Relaxed structures: Hf2ZrTiO8

One point defect at a time was put into Hf2ZrTiO8: Hf vacancy (site 1 of 2); Hf vacancy (site 2 of 2); Ti-on-Hf antisite (site 2 of 2). The perfect cell has 24 atoms. Its lattice was held, and the atoms relaxed.

A neutral Hf vacancy (site 1 of 2) in Hf2ZrTiO8 (Pm), 24-atom cell, relaxed in PBEsol (VASP):
23
Lattice="-5.2778 3.3928 0.691 -5.2778 -3.3928 0.691 4.3458 0 6.8223" pbc="T T T"
Hf -5.53 0 1.06
Zr -2.677 -1.71 1.868
Zr -2.677 1.71 1.868
O -1.304 0 2.158
O -3.88 0 2.28
O -8.998 0 2.508
O -6.394 0 2.951
O -2.178 -1.757 3.903
Ti -0.85 0 3.884
O -2.178 1.757 3.903
O -4.917 -2.01 4.707
O -4.917 2.01 4.707
Ti -6.074 0 4.903
Hf -3.167 -1.635 5.699
O -1.841 0 5.688
Hf -3.167 1.635 5.699
O -4.419 0 5.887
O -7.232 0 6.381
O 1.207 0 6.639
O 0.378 -1.198 6.821
O 0.378 1.198 6.821
O -2.451 -1.511 7.656
O -2.451 1.511 7.656

A neutral Hf vacancy (site 2 of 2) in Hf2ZrTiO8 (Pm), 24-atom cell, relaxed in PBEsol (VASP):
23
Lattice="-5.2778 3.3928 0.691 -5.2778 -3.3928 0.691 4.3458 0 6.8223" pbc="T T T"
Hf -0.039 0.044 0.337
O -4.235 1.696 0.608
O -6.757 1.696 0.942
O -6.645 -1.696 0.98
Hf -5.317 -0.044 1.028
Zr -2.66 -1.696 1.947
Zr -2.628 1.696 1.854
O -1.141 -0.034 2.189
O -3.738 -0.017 2.347
O -6.418 0.034 2.88
O -9.016 0.017 3.038
O -2.074 1.696 3.892
O -2.471 -1.696 4.123
Ti -0.678 0.247 4.109
O -1.112 -1.696 4.17
O 0.916 -0.542 4.499
O -4.801 -1.696 4.777
Ti -5.955 -0.247 4.8
O -4.362 0.542 5.19
O -1.458 0.194 5.836
Hf -2.861 1.696 5.783
O -6.736 -0.194 6.527
O 0.192 -1.696 7.32

A neutral Ti-on-Hf antisite (site 2 of 2) in Hf2ZrTiO8 (Pm), 24-atom cell, relaxed in PBEsol (VASP):
24
Lattice="-5.2778 3.3928 0.691 -5.2778 -3.3928 0.691 4.3458 0 6.8223" pbc="T T T"
Hf -0.13 0 0.314
O -4.335 -1.696 0.577
O -4.355 1.696 0.587
Hf -5.408 0 1.005
Zr -2.711 -1.696 1.949
Zr -2.689 1.696 1.877
O -1.185 -0.007 2.126
O -3.794 0.01 2.322
O -6.463 0.007 2.817
O -9.072 -0.01 3.013
O -2.142 1.696 3.906
O -2.266 -1.696 4.012
Ti -0.614 0.043 4.134
O -4.969 -1.696 4.444
O -5.046 1.696 4.573
Ti -5.892 -0.043 4.825
O 1.106 0.081 5.244
Ti -3.249 -1.696 5.594
Hf -3.182 1.696 5.63
O -1.592 0.065 5.76
O -4.171 -0.081 5.935
O -6.869 -0.065 6.451
O -2.552 -1.696 7.574
O -2.56 1.696 7.652
